Relaxed structures: MgMnHfSe4

One point defect at a time was put into MgMnHfSe4: Mn vacancy; Hf-on-Mn antisite; Hf vacancy. The perfect cell has 28 atoms. Its lattice was held, and the atoms relaxed.

MgMnHfSe4 (Imma), spin-polarized, relaxed in PBEsol:
{"group": "Imma", "cell": {"a": 7.682, "b": 7.718, "c": 11.207}, "sites": [["Hf", "4a", 0, 0, 0], ["Mg", "4e", 0, 0.25, 0.6406], ["Mn", "4c", 0.25, 0.25, 0.25], ["Se", "8h", 0, 0.024, 0.2359], ["Se", "8i", 0.2403, 0.25, 0.0058]]}

A neutral Mn vacancy in MgMnHfSe4 (Imma), 28-atom cell, spin-polarized, relaxed in PBEsol:
{"group": "P2/m", "cell": {"a": 7.682, "b": 7.718, "c": 11.207, "beta": 90.0}, "sites": [["Hf", "4o", 0.2513, 0.2515, 0.26], ["Mg", "2m", 0.233, 0, 0.6039], ["Mg", "2n", 0.2436, 0.5, 0.8986], ["Mn", "1a", 0, 0, 0], ["Mn", "1d", 0.5, 0, 0], ["Mn", "1f", 0, 0.5, 0.5], ["Se", "2m", 0.0114, 0, 0.2394], ["Se", "2m", 0.4923, 0, 0.2491], ["Se", "2n", 0.0081, 0.5, 0.254], ["Se", "2n", 0.4788, 0.5, 0.2278], ["Se", "4o", 0.2396, 0.2153, 0.0152], ["Se", "4o", 0.2433, 0.282, 0.4882]]}

A neutral Hf-on-Mn antisite in MgMnHfSe4 (Imma), 28-atom cell, spin-polarized, relaxed in PBEsol:
{"group": "P2/m", "cell": {"a": 7.682, "b": 7.718, "c": 11.207, "beta": 90.0}, "sites": [["Hf", "1h", 0.5, 0.5, 0.5], ["Hf", "4o", 0.2529, 0.2503, 0.2479], ["Mg", "2m", 0.2497, 0, 0.6196], ["Mg", "2n", 0.2368, 0.5, 0.8898], ["Mn", "1a", 0, 0, 0], ["Mn", "1d", 0.5, 0, 0], ["Mn", "1f", 0, 0.5, 0.5], ["Se", "2m", 0.0141, 0, 0.244], ["Se", "2m", 0.4917, 0, 0.2412], ["Se", "2n", 0.0131, 0.5, 0.2613], ["Se", "2n", 0.4986, 0.5, 0.7415], ["Se", "4o", 0.2484, 0.2655, 0.4874], ["Se", "4o", 0.2496, 0.2281, 0.014]]}

A neutral Hf vacancy in MgMnHfSe4 (Imma), 28-atom cell, spin-polarized, relaxed in PBEsol:
27
Lattice="-7.6821 0 0 0 -7.7183 0 0 0 11.2067" pbc="T T T"
Hf 0 0 0
Se -5.897 -1.944 0.219
Se -1.793 -1.94 0.236
Mg -3.842 -5.893 1.261
Se -0.002 -3.507 2.734
Mn -5.78 -1.933 2.713
Mn -1.907 -1.932 2.722
Se -7.672 -0.118 2.696
Se -3.856 -3.727 2.918
Se -3.845 -0.217 2.931
Mg -7.677 -5.637 4.08
Se -1.999 -1.925 5.433
Se -5.68 -1.925 5.452
Hf -3.841 -3.859 5.603
Hf -3.841 0 5.603
Se -5.683 -5.793 5.773
Se -2.002 -5.794 5.755
Mg -0.005 -2.081 7.127
Se -3.837 -7.501 8.276
Se -3.826 -3.992 8.289
Se -0.011 -7.601 8.511
Mn -5.775 -5.787 8.485
Mn -1.902 -5.785 8.493
Se -7.68 -4.212 8.473
Mg -3.84 -1.825 9.945
Se -5.889 -5.778 10.97
Se -1.785 -5.774 10.987
